Relaxed structures: Pd4AuZn5

One point defect at a time was put into Pd4AuZn5: Zn vacancy (site 1 of 3); Zn vacancy (site 2 of 3); Zn-on-Au antisite. The perfect cell has 40 atoms. Its lattice was held, and the atoms relaxed.

Pd4AuZn5 (P4/mmm), relaxed in PBEsol:
{"group": "P4/mmm", "cell": {"a": 2.872, "c": 17.028}, "sites": [["Au", "1a", 0, 0, 0], ["Pd", "2g", 0, 0, 0.2065], ["Pd", "2g", 0, 0, 0.4021], ["Zn", "1d", 0.5, 0.5, 0.5], ["Zn", "2h", 0.5, 0.5, 0.1088], ["Zn", "2h", 0.5, 0.5, 0.3042]]}

A neutral Zn vacancy (site 1 of 3) in Pd4AuZn5 (P4/mmm), 40-atom cell, relaxed in r2SCAN:
{"group": "I4/mmm", "cell": {"a": 5.796, "c": 34.022}, "sites": [["Au", "8f", 0.25, 0.25, 0.25], ["Pd", "16m", 0.2471, 0.2471, 0.4529], ["Pd", "16m", 0.2492, 0.2492, 0.145], ["Zn", "2a", 0, 0, 0], ["Zn", "4c", 0, 0.5, 0], ["Zn", "4e", 0, 0, 0.0946], ["Zn", "4e", 0, 0, 0.1944], ["Zn", "4e", 0, 0, 0.3059], ["Zn", "4e", 0, 0, 0.4042], ["Zn", "8g", 0, 0.5, 0.0957], ["Zn", "8g", 0, 0.5, 0.1943]]}

A neutral Zn vacancy (site 1 of 3) in Pd4AuZn5 (P4/mmm), 40-atom cell, relaxed in PBEsol:
{"group": "I4/mmm", "cell": {"a": 5.744, "c": 34.056}, "sites": [["Au", "8f", 0.25, 0.25, 0.25], ["Pd", "16m", 0.2468, 0.2468, 0.453], ["Pd", "16m", 0.2492, 0.2492, 0.145], ["Zn", "2a", 0, 0, 0], ["Zn", "4c", 0, 0.5, 0], ["Zn", "4e", 0, 0, 0.0946], ["Zn", "4e", 0, 0, 0.1945], ["Zn", "4e", 0, 0, 0.3058], ["Zn", "4e", 0, 0, 0.4042], ["Zn", "8g", 0, 0.5, 0.0957], ["Zn", "8g", 0, 0.5, 0.1944]]}

A neutral Zn vacancy (site 2 of 3) in Pd4AuZn5 (P4/mmm), 40-atom cell, relaxed in r2SCAN:
{"group": "I4mm", "cell": {"a": 5.796, "c": 34.022}, "sites": [["Au", "8c", 0.2471, 0.2471, 0.2519], ["Pd", "8c", 0.2482, 0.2482, 0.3523], ["Pd", "8c", 0.2495, 0.2495, 0.9502], ["Pd", "8c", 0.2497, 0.2497, 0.6473], ["Pd", "8c", 0.2499, 0.2499, 0.0488], ["Zn", "2a", 0, 0, 0.0982], ["Zn", "2a", 0, 0, 0.1967], ["Zn", "2a", 0, 0, 0.4007], ["Zn", "2a", 0, 0, 0.4994], ["Zn", "2a", 0, 0, 0.5979], ["Zn", "2a", 0, 0, 0.6966], ["Zn", "2a", 0, 0, 0.805], ["Zn", "2a", 0, 0, 0.9002], ["Zn", "2a", 0, 0, 0.9995], ["Zn", "4b", 0, 0.5, 0.098], ["Zn", "4b", 0, 0.5, 0.1964], ["Zn", "4b", 0, 0.5, 0.3049], ["Zn", "4b", 0, 0.5, 0.4009], ["Zn", "4b", 0, 0.5, 0.4994]]}

A neutral Zn vacancy (site 2 of 3) in Pd4AuZn5 (P4/mmm), 40-atom cell, relaxed in PBEsol:
{"group": "I4mm", "cell": {"a": 5.744, "c": 34.056}, "sites": [["Au", "8c", 0.2472, 0.2472, 0.2519], ["Pd", "8c", 0.2479, 0.2479, 0.3521], ["Pd", "8c", 0.2495, 0.2495, 0.9501], ["Pd", "8c", 0.2497, 0.2497, 0.6474], ["Pd", "8c", 0.25, 0.25, 0.0488], ["Zn", "2a", 0, 0, 0.0982], ["Zn", "2a", 0, 0, 0.1968], ["Zn", "2a", 0, 0, 0.4008], ["Zn", "2a", 0, 0, 0.4993], ["Zn", "2a", 0, 0, 0.5979], ["Zn", "2a", 0, 0, 0.6969], ["Zn", "2a", 0, 0, 0.8049], ["Zn", "2a", 0, 0, 0.9002], ["Zn", "2a", 0, 0, 0.9995], ["Zn", "4b", 0, 0.5, 0.0981], ["Zn", "4b", 0, 0.5, 0.1967], ["Zn", "4b", 0, 0.5, 0.3048], ["Zn", "4b", 0, 0.5, 0.4009], ["Zn", "4b", 0, 0.5, 0.4994]]}

A neutral Zn-on-Au antisite in Pd4AuZn5 (P4/mmm), 40-atom cell, relaxed in r2SCAN:
{"group": "I4/mmm", "cell": {"a": 5.796, "c": 34.022}, "sites": [["Au", "2b", 0, 0, 0.5], ["Au", "4c", 0, 0.5, 0], ["Pd", "4e", 0, 0, 0.1027], ["Pd", "4e", 0, 0, 0.2009], ["Pd", "4e", 0, 0, 0.2991], ["Pd", "4e", 0, 0, 0.3972], ["Pd", "8g", 0, 0.5, 0.103], ["Pd", "8g", 0, 0.5, 0.2008], ["Zn", "2a", 0, 0, 0], ["Zn", "8f", 0.25, 0.25, 0.25], ["Zn", "16m", 0.2486, 0.2486, 0.0539], ["Zn", "16m", 0.25, 0.25, 0.3482]]}

A neutral Zn-on-Au antisite in Pd4AuZn5 (P4/mmm), 40-atom cell, relaxed in PBEsol:
{"group": "I4/mmm", "cell": {"a": 5.744, "c": 34.056}, "sites": [["Au", "2b", 0, 0, 0.5], ["Au", "4c", 0, 0.5, 0], ["Pd", "4e", 0, 0, 0.1026], ["Pd", "4e", 0, 0, 0.2009], ["Pd", "4e", 0, 0, 0.2991], ["Pd", "4e", 0, 0, 0.3971], ["Pd", "8g", 0, 0.5, 0.1029], ["Pd", "8g", 0, 0.5, 0.2008], ["Zn", "2a", 0, 0, 0], ["Zn", "8f", 0.25, 0.25, 0.25], ["Zn", "16m", 0.2489, 0.2489, 0.0538], ["Zn", "16m", 0.2499, 0.2499, 0.1518]]}
